Relaxed structures: Sr4SbBr5

In Sr4SbBr5, a fraction x of the Sr atoms was replaced by Ba. Every composition used one cell of 10 atoms with 4 of these sites, and the atoms and the lattice relaxed.

Sr4SbBr5 (C2/m), relaxed in r2SCAN+D3(BJ)-ATM (our DFT code):
{"group": "C2/m", "cell": {"a": 19.531, "b": 4.644, "c": 8.789, "beta": 110.16}, "sites": [["Br", "2c", 0, 0, 0.5], ["Br", "4i", 0.1683, 0.5, 0.8842], ["Br", "4i", 0.1731, 0.5, 0.3674], ["Sb", "2a", 0, 0, 0], ["Sr", "4i", 0.0039, 0.5, 0.2535], ["Sr", "4i", 0.1759, 0, 0.1412]]}

BaSr3SbBr5 (Imm2), relaxed in PBEsol (our DFT code):
{"group": "Imm2", "cell": {"a": 4.725, "b": 8.558, "c": 17.897}, "sites": [["Ba", "2a", 0, 0, 0.1889], ["Br", "2b", 0, 0.5, 0.994], ["Br", "4d", 0, 0.2377, 0.6713], ["Br", "4d", 0, 0.261, 0.3293], ["Sb", "2a", 0, 0, 0.9999], ["Sr", "2a", 0, 0, 0.8158], ["Sr", "4d", 0, 0.2493, 0.5001]]}

Ba2Sr2SbBr5 (Immm), relaxed in PBEsol (our DFT code) (doubtful: two programs disagree under PBEsol):
{"group": "Immm", "cell": {"a": 4.752, "b": 8.642, "c": 18.16}, "sites": [["Ba", "4i", 0, 0, 0.1876], ["Br", "2d", 0, 0.5, 0], ["Br", "8l", 0, 0.2447, 0.3311], ["Sb", "2a", 0, 0, 0], ["Sr", "4h", 0, 0.2501, 0.5]]}

Ba2Sr2SbBr5 (Immm), relaxed in r2SCAN+D3(BJ)-ATM (our DFT code):
{"group": "Immm", "cell": {"a": 4.779, "b": 8.711, "c": 18.378}, "sites": [["Ba", "4i", 0, 0, 0.187], ["Br", "2d", 0, 0.5, 0], ["Br", "8l", 0, 0.2409, 0.3317], ["Sb", "2a", 0, 0, 0], ["Sr", "4h", 0, 0.2498, 0.5]]}

Ba2Sr2SbBr5 (Immm), relaxed in vdW-DF-cx (SIESTA):
{"group": "Immm", "cell": {"a": 4.755, "b": 8.709, "c": 18.344}, "sites": [["Ba", "4i", 0, 0, 0.1868], ["Br", "2d", 0, 0.5, 0], ["Br", "8l", 0, 0.2417, 0.3316], ["Sb", "2a", 0, 0, 0], ["Sr", "4h", 0, 0.2501, 0.5]]}

Ba3SrSbBr5 (Imm2), relaxed in PBEsol (our DFT code) (doubtful: two programs disagree under PBEsol):
{"group": "Imm2", "cell": {"a": 4.867, "b": 18.214, "c": 8.77}, "sites": [["Ba", "2b", 0, 0.5, 0.7666], ["Ba", "4d", 0, 0.188, 0.9909], ["Br", "2a", 0, 0, 0.5239], ["Br", "4d", 0, 0.3244, 0.7365], ["Br", "4d", 0, 0.3321, 0.2432], ["Sb", "2a", 0, 0, 0.0055], ["Sr", "2b", 0, 0.5, 0.2628]]}

Ba4SbBr5 (Immm), relaxed in PBEsol (our DFT code) (doubtful: two programs disagree under PBEsol):
{"group": "Immm", "cell": {"a": 4.98, "b": 8.907, "c": 18.282}, "sites": [["Ba", "4h", 0, 0.2464, 0.5], ["Ba", "4i", 0, 0, 0.1889], ["Br", "2d", 0, 0.5, 0], ["Br", "8l", 0, 0.2618, 0.325], ["Sb", "2a", 0, 0, 0]]}

Ba4SbBr5 (Immm), relaxed in vdW-DF-cx (SIESTA):
{"group": "Immm", "cell": {"a": 4.991, "b": 8.956, "c": 18.482}, "sites": [["Ba", "4h", 0, 0.2464, 0.5], ["Ba", "4i", 0, 0, 0.1878], ["Br", "2d", 0, 0.5, 0], ["Br", "8l", 0, 0.2576, 0.3257], ["Sb", "2a", 0, 0, 0]]}
